Relaxed structures: Mg2Pd5Al

In Mg2Pd5Al, one Mg atom in 8 was replaced by Cd or Pb. All runs used one cell of 32 atoms, in which the atoms and the lattice relaxed.

Mg2Pd5Al (Pbam), relaxed in PBEsol:
{"group": "Pbam", "cell": {"a": 5.416, "b": 10.575, "c": 4.103}, "sites": [["Al", "2d", 0, 0.5, 0.5], ["Mg", "4g", 0.1691, 0.1404, 0], ["Pd", "2b", 0, 0, 0.5], ["Pd", "4g", 0.1808, 0.3939, 0], ["Pd", "4h", 0.0833, 0.7388, 0.5]]}

Mg2Pd5Al (Pbam), relaxed in HSE06:
{"group": "Pbam", "cell": {"a": 5.457, "b": 10.616, "c": 4.133}, "sites": [["Al", "2d", 0, 0.5, 0.5], ["Mg", "4g", 0.1633, 0.1417, 0], ["Pd", "2b", 0, 0, 0.5], ["Pd", "4g", 0.178, 0.3956, 0], ["Pd", "4h", 0.0877, 0.7359, 0.5]]}

Mg2Pd5Al (Pbam), relaxed in HSEsol:
{"group": "Pbam", "cell": {"a": 5.404, "b": 10.521, "c": 4.093}, "sites": [["Al", "2d", 0, 0.5, 0.5], ["Mg", "4g", 0.1646, 0.1414, 0], ["Pd", "2b", 0, 0, 0.5], ["Pd", "4g", 0.1789, 0.395, 0], ["Pd", "4h", 0.0869, 0.7368, 0.5]]}

Cd substituting for Mg in Mg2Pd5Al (Pbam), 1 in 8, relaxed in r2SCAN:
32
Lattice="-5.4546 -0.0038 -4.1371 5.4546 0.0038 -4.1371 -0.0073 -10.6417 0" pbc="T T T"
Pd 2.281 -8.095 -6.172
Pd -0.461 -7.833 -6.182
Pd -2.728 -5.315 -6.207
Al -0.004 -5.313 -6.202
Pd 0.465 -2.797 -6.205
Pd -2.263 -2.532 -6.21
Pd -0.029 -0.026 -6.181
Al 2.722 -0.007 -6.203
Pd -1.747 -9.522 -4.137
Pd 3.672 -9.53 -4.137
Cd -4.545 -9.155 -4.137
Mg 0.906 -9.151 -4.137
Mg -1.818 -6.807 -4.137
Mg 3.649 -6.807 -4.137
Pd -4.48 -6.413 -4.137
Pd 0.985 -6.433 -4.137
Pd -0.982 -4.198 -4.137
Pd 4.473 -4.193 -4.137
Mg -3.641 -3.83 -4.137
Mg 1.812 -3.825 -4.137
Mg -0.925 -1.508 -4.137
Mg 4.536 -1.497 -4.137
Pd -3.706 -1.152 -4.137
Pd 1.74 -1.127 -4.137
Pd 2.281 -8.095 -2.102
Pd -0.461 -7.833 -2.092
Pd -2.728 -5.315 -2.067
Al -0.004 -5.313 -2.072
Pd 0.465 -2.797 -2.069
Pd -2.263 -2.532 -2.064
Pd -0.029 -0.026 -2.094
Al 2.722 -0.007 -2.071

Cd substituting for Mg in Mg2Pd5Al (Pbam), 1 in 8, relaxed in PBEsol:
32
Lattice="-5.4267 -0.0036 -4.1153 5.4267 0.0036 -4.1153 -0.0071 -10.5937 0" pbc="T T T"
Pd -0.454 -7.813 -6.152
Al -0.003 -5.29 -6.169
Pd 0.458 -2.772 -6.172
Pd -2.256 -2.532 -6.177
Pd -0.028 -0.022 -6.15
Al 2.705 -0.004 -6.172
Pd 2.272 -8.047 -6.144
Pd -1.734 -9.474 -4.115
Pd 3.66 -9.479 -4.115
Cd -4.513 -9.118 -4.115
Mg 0.907 -9.107 -4.115
Mg -1.806 -6.78 -4.115
Mg 3.634 -6.778 -4.115
Pd -4.455 -6.394 -4.115
Pd 0.982 -6.41 -4.115
Pd -0.98 -4.175 -4.115
Pd 4.448 -4.17 -4.115
Mg -3.626 -3.813 -4.115
Mg 1.799 -3.806 -4.115
Mg -0.923 -1.502 -4.115
Mg 4.509 -1.489 -4.115
Pd -3.691 -1.15 -4.115
Pd 1.729 -1.125 -4.115
Pd 2.272 -8.047 -2.087
Pd -0.454 -7.813 -2.078
Pd -2.714 -5.291 -2.056
Al -0.003 -5.29 -2.061
Pd 2.713 -5.288 -2.059
Pd 0.458 -2.772 -2.058
Pd -2.256 -2.532 -2.054
Pd -0.028 -0.022 -2.08
Al 2.705 -0.004 -2.059

Cd substituting for Mg in Mg2Pd5Al (Pbam), 1 in 8, relaxed in HSE06:
32
Lattice="-5.4699 -0.004 -4.1459 5.4699 0.004 -4.1459 -0.0079 -10.6419 0" pbc="T T T"
Pd 2.273 -8.112 -6.181
Pd -0.477 -7.814 -6.193
Pd -2.733 -5.315 -6.221
Al -0.003 -5.313 -6.215
Pd 0.484 -2.816 -6.218
Pd -2.253 -2.513 -6.224
Pd -0.034 -0.028 -6.191
Al 2.725 -0.006 -6.217
Pd -1.767 -9.534 -4.146
Pd 3.667 -9.545 -4.146
Cd -4.583 -9.144 -4.146
Mg 0.88 -9.136 -4.146
Mg -1.853 -6.825 -4.146
Mg 3.636 -6.824 -4.146
Pd -4.502 -6.398 -4.146
Pd 0.978 -6.418 -4.146
Pd -0.973 -4.211 -4.146
Pd 4.497 -4.203 -4.146
Mg -3.623 -3.816 -4.146
Mg 1.845 -3.81 -4.146
Mg -0.902 -1.525 -4.146
Mg 4.577 -1.509 -4.146
Pd -3.704 -1.141 -4.146
Pd 1.755 -1.115 -4.146
Pd 2.273 -8.112 -2.111
Pd -0.477 -7.814 -2.099
Pd -2.733 -5.315 -2.071
Al -0.003 -5.313 -2.076
Pd 0.484 -2.816 -2.074
Pd -2.253 -2.513 -2.068
Pd -0.034 -0.028 -2.101
Al 2.725 -0.006 -2.075

Cd substituting for Mg in Mg2Pd5Al (Pbam), 1 in 8, relaxed in HSEsol:
32
Lattice="-5.4148 -0.0037 -4.105 5.4148 0.0037 -4.105 -0.0073 -10.544 0" pbc="T T T"
Pd -2.706 -5.266 -6.159
Al -0.003 -5.265 -6.154
Pd 0.475 -2.78 -6.157
Pd -2.233 -2.499 -6.162
Al 2.697 -0.005 -6.156
Pd 2.252 -8.028 -6.123
Pd -0.469 -7.754 -6.135
Pd -0.032 -0.026 -6.132
Pd -1.744 -9.44 -4.105
Pd 3.638 -9.449 -4.105
Cd -4.527 -9.065 -4.105
Mg 0.879 -9.055 -4.105
Mg -1.827 -6.759 -4.105
Mg 3.606 -6.758 -4.105
Pd 0.972 -6.367 -4.105
Pd -4.453 -6.349 -4.105
Pd -0.968 -4.166 -4.105
Pd 4.448 -4.159 -4.105
Mg -3.594 -3.784 -4.105
Mg 1.82 -3.778 -4.105
Mg -0.899 -1.506 -4.105
Mg 4.524 -1.492 -4.105
Pd -3.672 -1.135 -4.105
Pd 1.734 -1.11 -4.105
Pd 2.252 -8.028 -2.087
Pd -0.469 -7.754 -2.075
Pd -2.706 -5.266 -2.051
Al -0.003 -5.265 -2.056
Pd 0.475 -2.78 -2.053
Pd -0.032 -0.026 -2.078
Al 2.697 -0.005 -2.054
Pd -2.233 -2.499 -2.048

Pb substituting for Mg in Mg2Pd5Al (Pbam), 1 in 8, relaxed in r2SCAN:
32
Lattice="-5.4731 -0.0098 -4.1428 5.4731 0.0098 -4.1428 -0.019 -10.6966 0" pbc="T T T"
Pd 2.312 -8.142 -6.179
Pd -0.46 -7.854 -6.167
Al -0.015 -5.323 -6.204
Pd 2.72 -5.338 -6.213
Pd 0.446 -2.802 -6.212
Pd -2.296 -2.572 -6.217
Al -2.697 -0.055 -6.238
Pd -0.026 -0.036 -6.185
Pd -1.738 -9.584 -4.143
Pd 3.666 -9.58 -4.143
Pb -4.591 -9.172 -4.143
Mg 0.914 -9.193 -4.143
Mg -1.824 -6.816 -4.143
Mg 3.65 -6.815 -4.143
Pd 0.987 -6.459 -4.143
Pd -4.498 -6.419 -4.143
Pd -1.001 -4.217 -4.143
Pd 4.469 -4.213 -4.143
Mg -3.673 -3.842 -4.143
Mg 1.798 -3.841 -4.143
Mg -0.942 -1.538 -4.143
Mg 4.534 -1.536 -4.143
Pd -3.717 -1.155 -4.143
Pd 1.732 -1.132 -4.143
Pd 2.312 -8.142 -2.107
Pd -0.46 -7.854 -2.119
Al -0.015 -5.323 -2.081
Pd 2.72 -5.338 -2.073
Pd 0.446 -2.802 -2.073
Pd -2.296 -2.572 -2.068
Pd -0.026 -0.036 -2.101
Al -2.697 -0.055 -2.048

Pb substituting for Mg in Mg2Pd5Al (Pbam), 1 in 8, relaxed in PBEsol:
32
Lattice="-5.4453 -0.0111 -4.1194 5.4453 0.0111 -4.1194 -0.0216 -10.6528 0" pbc="T T T"
Al -0.016 -5.302 -6.169
Pd 2.706 -5.315 -6.177
Pd 0.435 -2.779 -6.177
Pd -2.293 -2.572 -6.182
Al -2.687 -0.054 -6.202
Pd -0.024 -0.032 -6.151
Pd 2.305 -8.095 -6.147
Pd -0.451 -7.837 -6.135
Pd -1.728 -9.541 -4.119
Pd 3.65 -9.532 -4.119
Mg 0.912 -9.153 -4.119
Pb -4.56 -9.138 -4.119
Mg -1.813 -6.794 -4.119
Mg 3.639 -6.79 -4.119
Pd -4.472 -6.4 -4.119
Pd 0.985 -6.44 -4.119
Pd -1.002 -4.197 -4.119
Pd 4.441 -4.19 -4.119
Mg -3.66 -3.827 -4.119
Mg 1.783 -3.824 -4.119
Mg -0.942 -1.533 -4.119
Mg 4.507 -1.526 -4.119
Pd -3.704 -1.154 -4.119
Pd 1.718 -1.131 -4.119
Pd 2.305 -8.095 -2.092
Pd -0.451 -7.837 -2.104
Al -0.016 -5.302 -2.07
Pd 2.706 -5.315 -2.062
Pd 0.435 -2.779 -2.062
Pd -2.293 -2.572 -2.057
Pd -0.024 -0.032 -2.088
Al -2.687 -0.054 -2.037

Pb substituting for Mg in Mg2Pd5Al (Pbam), 1 in 8, relaxed in HSE06:
32
Lattice="-5.4881 -0.0085 -4.1467 5.4881 0.0085 -4.1467 -0.0166 -10.6926 0" pbc="T T T"
Pd 2.302 -8.159 -6.187
Pd -0.475 -7.837 -6.179
Al -0.012 -5.322 -6.211
Pd 2.73 -5.337 -6.219
Pd 0.466 -2.817 -6.218
Pd -2.284 -2.552 -6.223
Al -2.707 -0.052 -6.244
Pd -0.031 -0.034 -6.195
Pd -1.755 -9.59 -4.147
Pd 3.671 -9.587 -4.147
Pb -4.626 -9.156 -4.147
Mg 0.892 -9.177 -4.147
Mg -1.854 -6.831 -4.147
Mg 3.635 -6.829 -4.147
Pd -4.518 -6.409 -4.147
Pd 0.979 -6.446 -4.147
Pd -0.99 -4.229 -4.147
Pd 4.493 -4.224 -4.147
Mg -3.654 -3.825 -4.147
Mg 1.831 -3.825 -4.147
Mg -0.918 -1.55 -4.147
Mg 4.573 -1.549 -4.147
Pd -3.717 -1.135 -4.147
Pd 1.746 -1.118 -4.147
Pd 2.302 -8.159 -2.106
Pd -0.475 -7.837 -2.115
Al -0.012 -5.322 -2.082
Pd 2.73 -5.337 -2.075
Pd 0.466 -2.817 -2.076
Pd -2.284 -2.552 -2.07
Pd -0.031 -0.034 -2.098
Al -2.707 -0.052 -2.05

Pb substituting for Mg in Mg2Pd5Al (Pbam), 1 in 8, relaxed in HSEsol:
32
Lattice="-5.4325 -0.0088 -4.107 5.4325 0.0088 -4.107 -0.0171 -10.5962 0" pbc="T T T"
Al -0.012 -5.275 -6.152
Pd 2.702 -5.288 -6.159
Pd 0.456 -2.782 -6.158
Pd -2.266 -2.537 -6.163
Al -2.682 -0.051 -6.184
Pd 2.281 -8.074 -6.129
Pd -0.466 -7.778 -6.121
Pd -0.028 -0.032 -6.136
Pd -1.735 -9.497 -4.107
Pd 3.64 -9.492 -4.107
Pb -4.57 -9.078 -4.107
Mg 0.889 -9.097 -4.107
Mg -1.828 -6.767 -4.107
Mg 3.606 -6.764 -4.107
Pd -4.468 -6.36 -4.107
Pd 0.974 -6.396 -4.107
Pd -0.985 -4.185 -4.107
Pd 4.443 -4.18 -4.107
Mg -3.625 -3.794 -4.107
Mg 1.806 -3.794 -4.107
Mg -0.916 -1.533 -4.107
Mg 4.52 -1.531 -4.107
Pd -3.685 -1.13 -4.107
Pd 1.723 -1.114 -4.107
Pd 2.281 -8.074 -2.085
Pd -0.466 -7.778 -2.093
Al -0.012 -5.275 -2.062
Pd 2.702 -5.288 -2.055
Pd 0.456 -2.782 -2.056
Pd -2.266 -2.537 -2.051
Pd -0.028 -0.032 -2.078
Al -2.682 -0.051 -2.03
